Relaxed structures: Au5Sn

One point defect at a time was put into Au5Sn: Au vacancy (next to 9 Au and 3 Sn); Sn-on-Au antisite (next to 9 Au and 3 Sn). The perfect cell has 24 atoms. Its lattice was held, and the atoms relaxed.

A neutral Sn-on-Au antisite (next to 9 Au and 3 Sn) in Au5Sn (R32), 24-atom cell, relaxed in r2SCAN (VASP):
{"group": "R3", "cell": {"a": 10.235, "c": 14.625}, "sites": [["Au", "3a", 0, 0, 0.6687], ["Au", "9b", 0.002, 0.6709, 0.1675], ["Au", "9b", 0.0045, 0.1682, 0.4988], ["Au", "9b", 0.0064, 0.1691, 0.8352], ["Au", "9b", 0.1647, 0.4957, 0.8316], ["Au", "9b", 0.1688, 0.8302, 0.0017], ["Au", "9b", 0.1693, 0.8302, 0.6637], ["Sn", "3a", 0, 0, 0.0007], ["Sn", "3a", 0, 0, 0.3272], ["Sn", "9b", 0.1759, 0.3522, 0.3359]]}

A neutral Sn-on-Au antisite (next to 9 Au and 3 Sn) in Au5Sn (R32), 24-atom cell, relaxed in PBEsol (VASP):
{"group": "R3", "cell": {"a": 10.133, "c": 14.462}, "sites": [["Au", "3a", 0, 0, 0.6692], ["Au", "9b", 0.0009, 0.6709, 0.1673], ["Au", "9b", 0.0051, 0.1679, 0.4992], ["Au", "9b", 0.0061, 0.1691, 0.8349], ["Au", "9b", 0.1641, 0.495, 0.8317], ["Au", "9b", 0.1684, 0.83, 0.6631], ["Au", "9b", 0.1685, 0.8309, 0.0025], ["Sn", "3a", 0, 0, 0.001], ["Sn", "3a", 0, 0, 0.3271], ["Sn", "9b", 0.175, 0.3509, 0.3355]]}
